Relaxed structures from a DFT study of GaAs (F-43m) with Ge on 3.12% of the Ga sites (6.9×10²⁰ cm⁻³); periodic array of neutral dopants, at the undoped r2SCAN lattice

They can include metastable forms, forms that only their symmetry keeps from distorting, and reference structures, such as a clean host or a free molecule. Many lattices were held, and may come from another functional.

A doped cell (32 As, 31 Ga and 1 Ge atoms), relaxed in r2SCAN on the undoped crystal's lattice:
64
Lattice="11.336 0 0 0 11.336 0 0 0 11.336" pbc="T T T"
Ge 0 0 0
Ga 5.668 0 0
Ga 8.491 2.845 0.014
Ga 0 5.668 0
Ga 5.668 5.668 0
Ga 2.845 8.491 0.014
As 1.438 1.438 1.438
As 7.08 1.418 1.418
As 4.252 4.252 1.419
As 9.918 4.256 1.418
As 1.418 7.08 1.418
As 7.084 7.084 1.419
As 4.256 9.918 1.418
As 9.898 9.898 1.438
Ga 8.491 0.014 2.845
Ga 5.666 2.837 2.837
Ga 11.321 2.845 2.845
Ga 2.837 5.666 2.837
Ga 8.499 5.67 2.837
Ga 0.014 8.491 2.845
Ga 5.67 8.499 2.837
Ga 2.845 11.321 2.845
As 4.252 1.419 4.252
As 9.918 1.418 4.256
As 1.419 4.252 4.252
As 7.085 4.251 4.251
As 4.251 7.085 4.251
As 9.917 7.084 4.252
As 1.418 9.918 4.256
As 7.084 9.917 4.252
Ga 0 0 5.668
Ga 5.668 0 5.668
Ga 2.837 2.837 5.666
Ga 8.499 2.837 5.67
Ga 0 5.668 5.668
Ga 5.668 5.668 5.668
Ga 2.837 8.499 5.67
Ga 8.499 8.499 5.666
As 1.418 1.418 7.08
As 7.084 1.419 7.084
As 4.251 4.251 7.085
As 9.917 4.252 7.084
As 1.419 7.084 7.084
As 7.085 7.085 7.085
As 4.252 9.917 7.084
As 9.918 9.918 7.08
Ga 2.845 0.014 8.491
Ga 0.014 2.845 8.491
Ga 5.67 2.837 8.499
Ga 2.837 5.67 8.499
Ga 8.499 5.666 8.499
Ga 5.666 8.499 8.499
Ga 11.321 8.491 8.491
Ga 8.491 11.321 8.491
As 4.256 1.418 9.918
As 9.898 1.438 9.898
As 1.418 4.256 9.918
As 7.084 4.252 9.917
As 4.252 7.084 9.917
As 9.918 7.08 9.918
As 1.438 9.898 9.898
As 7.08 9.918 9.918
Ga 2.845 2.845 11.321
Ga 8.491 8.491 11.321
